CoNi3V8 (Pm-3m)

This crystal was modelled from CoSi2 (Fm-3m) by replacing 75% of the Co by Ni in an ordered pattern, then replacing Si by V.

How was it computed?
Structure relaxed by PBE in the program VASP. Also run on that structure: r2SCAN (VASP) and all-electron PW91 (FLEUR). Relaxed separately: the machine-learned potential SevenNet-l3i5.

Computing times, on virtual CPUs of a shared server
Method | k-points | One run
PBE (VASP) | 5×5×5 | not given
PW91 (FLEUR) | 5×5×5 | 24 min on 4 CPUs
r2SCAN (VASP) | 5×5×5 | not given
SevenNet-l3i5 | n/a | 1.1 s on 1 CPU
One run is the wall time to compute the 12-atom cell from scratch, at fixed geometry with those k-points, plus any analysis of its bands, orbitals and charges, which differs between methods.

A machine-learned potential finds that this structure, once disturbed, distorts and gains at least 505 meV per atom. The density of states is a broadened average over interpolated bands, and can be 20% or more from the value at the Fermi level itself. The spins were started parallel, and another order may lie lower.

Where are the atoms?
Cubic, Pm-3m (No. 221), with a = 5.577 Å
V 8g (0.252, 0.252, 0.252)
Ni 3d (0, 0, 1/2)
Co 1b (1/2, 1/2, 1/2)

What is known of its stability?
At 0 K, SevenNet-l3i5 finds it unstable, with imaginary vibration at the zone centre (down to 98i cm⁻¹). In PBE it is unstable against its elements.

What does the calculation predict?
Method | Formation energy (eV/atom) | Spin moment per atom (μB) | Volume per atom (Å³) | Density of states within 0.4 eV of E_F (states/eV per atom)
PBE | 0.428 | 0.10 | 14.46 | 1.73
SevenNet-l3i5 | 0.410 | n/a | 14.06 | n/a
r2SCAN | n/a | 0.84 | n/a | 1.10
PW91 | n/a | 0.00 | n/a | 1.74

It has no band gap in PBE, and the states at the Fermi level are mainly V d.